Relaxed structures: Fe3Co2Pt4Ni

Films of Fe3Co2Pt4Ni with (110) faces were cut to different thicknesses. Each has the bulk's composition, and bare surfaces. Indices refer to the conventional cell of the ordered crystal (Pmm2). The in-plane lattice was held at the bulk's, and all atoms relaxed.

Fe3Co2Pt4Ni (Pmm2), spin-polarized, relaxed in r2SCAN:
{"group": "Pmm2", "cell": {"a": 2.687, "b": 3.688, "c": 13.332}, "sites": [["Co", "1a", 0, 0, 0.1966], ["Co", "1a", 0, 0, 0.3982], ["Fe", "1a", 0, 0, 0.6011], ["Fe", "1a", 0, 0, 0.8107], ["Fe", "1a", 0, 0, 0.994], ["Ni", "1d", 0.5, 0.5, 0.9008], ["Pt", "1d", 0.5, 0.5, 0.0938], ["Pt", "1d", 0.5, 0.5, 0.2974], ["Pt", "1d", 0.5, 0.5, 0.4999], ["Pt", "1d", 0.5, 0.5, 0.7075]]}

The (110) surface of Fe3Co2Pt4Ni (Pmm2), 4.3 Å film, spin-polarized, relaxed in PBEsol:
20
Lattice="13.1646 0 0 0 4.5177 0 0 0 15.1439" pbc="T T F"
Pt 3.873 0.782 6.489
Pt 6.584 0.777 6.458
Pt 9.242 0.758 6.469
Pt 11.916 0.769 6.469
Ni 1.298 0.731 6.599
Fe 0.011 2.99 6.593
Fe 2.539 2.994 6.62
Fe 5.301 2.998 6.575
Co 7.932 2.959 6.609
Co 10.544 2.952 6.609
Fe 2.539 1.395 8.524
Co 7.932 1.429 8.534
Co 10.544 1.437 8.535
Ni 1.298 3.658 8.545
Fe 0.011 1.398 8.551
Fe 5.301 1.391 8.569
Pt 3.873 3.606 8.655
Pt 6.584 3.612 8.686
Pt 9.242 3.631 8.675
Pt 11.916 3.62 8.675

The (110) surface of Fe3Co2Pt4Ni (Pmm2), 6.4 Å film, spin-polarized, relaxed in PBEsol:
30
Lattice="13.1646 0 0 0 4.5177 0 0 0 17.2877" pbc="T T F"
Pt 3.864 0.782 6.507
Pt 6.586 0.778 6.496
Pt 9.241 0.76 6.507
Pt 11.916 0.762 6.512
Fe 5.27 2.984 6.503
Ni 1.306 0.713 6.641
Co 10.546 2.945 6.557
Fe 0.058 2.964 6.58
Fe 2.517 2.976 6.586
Co 7.939 2.954 6.553
Fe 0.064 1.42 8.644
Fe 2.523 1.42 8.644
Fe 5.261 1.42 8.644
Co 7.91 1.42 8.644
Co 10.571 1.42 8.644
Ni 1.31 3.679 8.644
Pt 3.864 3.679 8.644
Pt 6.563 3.679 8.644
Pt 9.242 3.679 8.644
Pt 11.932 3.679 8.644
Ni 1.306 2.127 10.647
Fe 0.058 4.393 10.707
Fe 2.517 4.381 10.701
Co 7.939 4.403 10.735
Co 10.546 4.412 10.731
Pt 3.864 2.057 10.781
Pt 6.586 2.061 10.792
Pt 9.241 2.079 10.781
Pt 11.916 2.078 10.776
Fe 5.27 4.374 10.785

The (110) surface of Fe3Co2Pt4Ni (Pmm2), 6.4 Å film, spin-polarized, relaxed in r2SCAN:
30
Lattice="13.3337 0 0 0 4.5629 0 0 0 17.2877" pbc="T T F"
Pt 3.913 0.829 6.506
Pt 6.667 0.824 6.477
Pt 9.361 0.783 6.472
Pt 12.074 0.798 6.489
Fe 0.016 3.032 6.541
Co 8.045 3.02 6.522
Co 10.673 3.005 6.524
Fe 5.386 3.057 6.458
Ni 1.318 0.707 6.625
Fe 2.553 3.039 6.586
Fe 0.039 1.434 8.644
Fe 2.542 1.434 8.644
Fe 5.355 1.434 8.644
Co 8.022 1.434 8.644
Co 10.704 1.434 8.644
Ni 1.314 3.715 8.644
Pt 3.929 3.715 8.644
Pt 6.667 3.715 8.644
Pt 9.357 3.715 8.644
Pt 12.063 3.715 8.644
Ni 1.318 2.161 10.663
Fe 0.016 4.399 10.747
Fe 2.553 4.392 10.701
Pt 3.913 2.039 10.782
Pt 6.667 2.044 10.811
Pt 9.361 2.085 10.815
Pt 12.074 2.07 10.799
Fe 5.386 4.374 10.83
Co 8.045 4.411 10.766
Co 10.673 4.426 10.764

The (110) surface of Fe3Co2Pt4Ni (Pmm2), 8.6 Å film, spin-polarized, relaxed in PBEsol:
40
Lattice="13.1646 0 0 0 4.5177 0 0 0 19.4316" pbc="T T F"
Pt 9.243 0.731 6.469
Pt 11.925 0.749 6.506
Pt 3.857 0.779 6.507
Pt 6.58 0.76 6.468
Fe 5.283 2.983 6.495
Co 7.943 2.935 6.565
Co 10.545 2.929 6.575
Fe 0.048 2.96 6.592
Fe 2.507 2.977 6.578
Ni 1.307 0.699 6.664
Fe 5.255 1.401 8.609
Co 7.924 1.45 8.551
Co 10.55 1.446 8.56
Pt 3.865 3.647 8.623
Pt 6.574 3.682 8.65
Fe 0.078 1.395 8.654
Fe 2.524 1.379 8.667
Ni 1.312 3.635 8.669
Pt 9.24 3.707 8.681
Pt 11.921 3.68 8.66
Pt 6.574 2.127 10.782
Pt 9.24 2.101 10.751
Pt 11.921 2.129 10.772
Ni 1.312 2.173 10.763
Pt 3.865 2.162 10.809
Fe 0.078 4.413 10.778
Fe 2.524 4.43 10.764
Fe 5.255 4.407 10.822
Co 7.924 4.359 10.88
Co 10.55 4.362 10.872
Ni 1.307 0.592 12.767
Fe 0.048 2.848 12.839
Pt 3.857 0.511 12.925
Pt 11.925 0.542 12.926
Fe 2.507 2.831 12.854
Fe 5.283 2.826 12.937
Co 7.943 2.873 12.867
Co 10.545 2.879 12.856
Pt 6.58 0.531 12.964
Pt 9.243 0.56 12.963

The (110) surface of Fe3Co2Pt4Ni (Pmm2), 8.6 Å film, spin-polarized, relaxed in r2SCAN:
40
Lattice="13.3337 0 0 0 4.5629 0 0 0 19.4316" pbc="T T F"
Pt 9.358 0.767 6.44
Fe 5.342 3.115 6.414
Pt 12.078 0.783 6.463
Pt 3.898 0.881 6.52
Pt 6.655 0.869 6.464
Fe 0.007 3.045 6.522
Co 8.077 3.041 6.481
Co 10.69 2.994 6.534
Fe 2.516 3.094 6.534
Ni 1.319 0.743 6.63
Fe 0.049 1.416 8.632
Co 8.038 1.392 8.625
Co 10.707 1.448 8.563
Pt 3.925 3.648 8.58
Pt 6.673 3.644 8.564
Ni 1.323 3.671 8.634
Pt 12.079 3.711 8.644
Fe 2.547 1.385 8.699
Fe 5.352 1.371 8.679
Pt 9.37 3.729 8.653
Fe 2.547 4.481 10.733
Pt 9.37 2.137 10.778
Ni 1.323 2.195 10.798
Pt 12.079 2.156 10.788
Fe 0.049 4.451 10.8
Fe 5.352 4.496 10.753
Co 8.038 4.474 10.807
Pt 3.925 2.219 10.851
Pt 6.673 2.222 10.868
Co 10.707 4.418 10.868
Ni 1.319 0.561 12.801
Pt 3.898 0.422 12.911
Fe 0.007 2.822 12.91
Fe 2.516 2.773 12.897
Co 10.69 2.873 12.897
Pt 6.655 0.434 12.967
Pt 9.358 0.537 12.991
Pt 12.078 0.52 12.969
Fe 5.342 2.752 13.018
Co 8.077 2.826 12.951
